Computed properties of MnCoPI (P3m1)

This crystal was modelled from MnZnPI (P3m1; itself made from MnTe by substitution) by replacing Zn by Co.

VASP relaxed the cell in PBE, with PBE PAW potentials (P, Mn_pv, Co, I), a 500 eV cutoff, Gaussian smearing of 0.1 eV. A copy was also relaxed with the machine-learned potential PET-OMat-S.

Computing times, on virtual CPUs of a shared server
Method | k-points | One run
PBE (VASP) | 13×13×6 | 2.7 min on 2 CPUs
PET-OMat-S | n/a | under 1 s on 1 CPU
One run is the wall time to compute the 4-atom cell from scratch, at fixed geometry with those k-points, plus any analysis of its bands, orbitals and charges, which differs between methods.

A machine-learned potential finds that this structure, once disturbed, distorts and gains at least 75 meV per atom. The density of states is a broadened average over interpolated bands, and can be 20% or more from the value at the Fermi level itself. The formation energy's elemental references include the I2 molecule, antiferromagnetic fcc Mn and orthorhombic P. The Fermi velocity is from interpolated bands, which at times puts it 10 to 20% too low. Bulk MnCoPI was computed with parallel spins. At its relaxed geometry under PBE, the lower of two antiparallel starts ends within 15 meV per magnetic atom, so the true order is left open.

Property | Method and value
Formation energy (eV/atom) | PBE gives −0.056, PET-OMat-S gives −0.079
Spin moment per atom (μB) | PBE gives 1.11
Volume per atom (Å³) | PBE gives 19.31, PET-OMat-S gives 18.00
Bulk modulus (GPa) | PET-OMat-S gives 37
Density of states at E_F (states/eV per atom) | PBE gives 0.66
Mean Fermi velocity (10⁵ m/s) | PBE gives 2.8

It has no band gap in PBE, and the states at the Fermi level are mainly Co d and Mn d.

At 0 K, PET-OMat-S finds a vibration that is very soft or unstable.

The crystal is trigonal (P3m1). Its primitive cell in POSCAR format:
MnCoPI
1.0
3.6164 0 0
-1.8082 3.1319 0
0 0 6.8213
P Mn Co I
1 1 1 1
Direct
0.6667 0.3333 0.7191
0 0 0.9479
0 0 0.6076
0.3333 0.6667 0.2254